In5NP4 (Imm2)

In5NP4 was derived from Ga5NAs4 (Imm2; itself made from GaAs by substitution) by replacing As by P, then replacing Ga by In.

Method
Structure relaxed by r2SCAN in the program VASP. Also run on that structure: the hybrid HSEsol (VASP). Relaxed separately: PBEsol (VASP) and the machine-learned potential PET-OMat-S.

Computing times, on virtual CPUs of a shared Intel Xeon server
Method | k-points | One run
r2SCAN (VASP) | 8×8×8 | 2.1 min on 16 CPUs
PBEsol (VASP) | 8×8×8 | 2.2 min on 8 CPUs
r2SCAN+D3(BJ) (VASP) | 8×8×8 | 7.5 min on 8 CPUs
HSEsol (VASP) | 4×4×4 | 26 min on 16 CPUs
PET-OMat-S | n/a | under 1 s on 1 CPU
One run is the wall time to compute the 10-atom cell from scratch, at fixed geometry with those k-points, plus any analysis of its bands, orbitals and charges, which differs between methods.

The formation energy's elemental references include orthorhombic P.

Properties
Property | r2SCAN | HSEsol | PBEsol | PET-OMat-S
Band gap (eV) | 0.00 | 0.27 | 0.00 | n/a
Formation energy (eV/atom) | −0.251 | n/a | −0.107 | −0.118
Volume per atom (Å³) | 23.36 | n/a | 23.07 | 24.02
Bulk modulus (GPa) | n/a | n/a | n/a | 64

It has no band gap in r2SCAN.

Stability
At 0 K, PET-OMat-S finds no imaginary vibration in a supercell of 80 atoms.

Structure
data_In5NP4
_symmetry_space_group_name_H-M 'Imm2'
_symmetry_Int_Tables_number 44
_cell_length_a 4.042
_cell_length_b 20.354
_cell_length_c 5.679
_cell_angle_alpha 90
_cell_angle_beta 90
_cell_angle_gamma 90
loop_
_atom_site_label
_atom_site_fract_x
_atom_site_fract_y
_atom_site_fract_z
N1 0 0.5 0.2455
In1 0 0 0.9424
In2 0 0.4136 0.0152
In3 0 0.2007 0.0176
P1 0 0.0933 0.2457
P2 0 0.3062 0.2526